Relaxed structures: SrCrF6

In SrCrF6, every Sr atom was replaced by Ba or Pb. Each began in the structure of SrCrF6, and the atoms and the lattice relaxed within its symmetry.

SrCrF6 (Fm-3m), spin-polarized, relaxed in r2SCAN (our DFT code):
{"group": "Fm-3m", "cell": {"a": 8.462}, "sites": [["Cr", "4b", 0, 0, 0.5], ["F", "24e", 0, 0, 0.2845], ["Sr", "4a", 0, 0, 0]]}

SrCrF6 (Fm-3m), spin-polarized, relaxed in SCAN+rVV10 (VASP):
{"group": "Fm-3m", "cell": {"a": 8.437}, "sites": [["Cr", "4b", 0, 0, 0.5], ["F", "24e", 0, 0, 0.2838], ["Sr", "4a", 0, 0, 0]]}

BaCrF6 (Fm-3m), spin-polarized, relaxed in PBEsol (our DFT code):
{"group": "Fm-3m", "cell": {"a": 8.764}, "sites": [["Ba", "4a", 0, 0, 0], ["Cr", "4b", 0, 0, 0.5], ["F", "24e", 0, 0, 0.292]]}

BaCrF6 (Fm-3m), spin-polarized, relaxed in SCAN+rVV10 (VASP):
{"group": "Fm-3m", "cell": {"a": 8.782}, "sites": [["Ba", "4a", 0, 0, 0], ["Cr", "4b", 0, 0, 0.5], ["F", "24e", 0, 0, 0.2921]]}

PbCrF6 (Fm-3m), spin-polarized, relaxed in PBEsol (our DFT code):
{"group": "Fm-3m", "cell": {"a": 8.501}, "sites": [["Cr", "4b", 0, 0, 0.5], ["F", "24e", 0, 0, 0.2853], ["Pb", "4a", 0, 0, 0]]}

PbCrF6 (Fm-3m), spin-polarized, relaxed in SCAN+rVV10 (VASP):
{"group": "Fm-3m", "cell": {"a": 8.492}, "sites": [["Cr", "4b", 0, 0, 0.5], ["F", "24e", 0, 0, 0.2848], ["Pb", "4a", 0, 0, 0]]}

BaCrF6 (Fm-3m), held on the lattice of SrCrF6, spin-polarized, relaxed in r2SCAN (our DFT code):
{"group": "Fm-3m", "cell": {"a": 8.462}, "sites": [["Ba", "4a", 0, 0, 0], ["Cr", "4b", 0, 0, 0.5], ["F", "24e", 0, 0, 0.2882]]}

BaCrF6 (Fm-3m), held on the lattice of SrCrF6, spin-polarized, relaxed in PBEsol (our DFT code):
{"group": "Fm-3m", "cell": {"a": 8.428}, "sites": [["Ba", "4a", 0, 0, 0], ["Cr", "4b", 0, 0, 0.5], ["F", "24e", 0, 0, 0.2873]]}

BaCrF6 (Fm-3m), held on the lattice of SrCrF6, spin-polarized, relaxed in SCAN+rVV10 (VASP):
{"group": "Fm-3m", "cell": {"a": 8.437}, "sites": [["Ba", "4a", 0, 0, 0], ["Cr", "4b", 0, 0, 0.5], ["F", "24e", 0, 0, 0.2873]]}
